Orthorhombic NaLaSn2O6 from first principles

NaLaSn2O6 was built from NaLaTi2O6 (Cm; itself made from BaTiO3 by substitution) by replacing Ti by Sn.

VASP relaxed the cell in PBEsol, with PBE PAW potentials (O, Na_pv, Sn_d, La), a 520 eV cutoff, Gaussian smearing of 0.1 eV. That geometry also served for r2SCAN (VASP). A copy was also relaxed with the machine-learned potential SevenNet-0.

Computing times, on virtual CPUs of a shared server
Method | k-points | One run
PBEsol (VASP) | 8×8×4 | 3.1 min on 2 CPUs
r2SCAN (VASP) | 8×8×4 | 4.4 min on 4 CPUs
SevenNet-0 | n/a | under 1 s on 1 CPU
One run is the wall time to compute the 10-atom cell from scratch, at fixed geometry with those k-points, plus any analysis of its bands, orbitals and charges, which differs between methods.

A machine-learned potential finds that this structure, once disturbed, distorts and gains at least 60 meV per atom.

The crystal is orthorhombic (Amm2). Its primitive cell in fractional coordinates:
a, b, c = 4.024, 4.024, 8.166 Å; α, β, γ = 90°, 90°, 89.85°
O 0.0072 0.5097 0.2147
O 0.5097 0.0072 0.2147
O 0.5287 0.5287 0.4971
O 0.0072 0.5097 0.7795
O 0.5097 0.0072 0.7795
O 0.5113 0.5113 0.9971
Na 0.9709 0.9709 0.4971
Sn 0.5056 0.5056 0.2522
Sn 0.5056 0.5056 0.742
La 0.002 0.002 0.9971

Sn has 6 O at 2.00 to 2.08 Å.

Property | PBEsol | SevenNet-0 | r2SCAN
Band gap (eV) | 1.61 | n/a | 2.40
Formation energy (eV/atom) | −2.189 | −2.102 | n/a
Volume per atom (Å³) | 13.22 | 13.66 | n/a
Harmonic-mean electron mass (m_e) | 0.221 | n/a | n/a

In PBEsol the gap is indirect; the valence edge is mainly O p; the conduction edge is mainly Sn s and O s. Local-orbital PBE in the program CP2K disagrees on the band gap, giving 0.94 eV.

At 0 K, SevenNet-0 finds it unstable, with imaginary vibration at the zone centre (down to 83i cm⁻¹).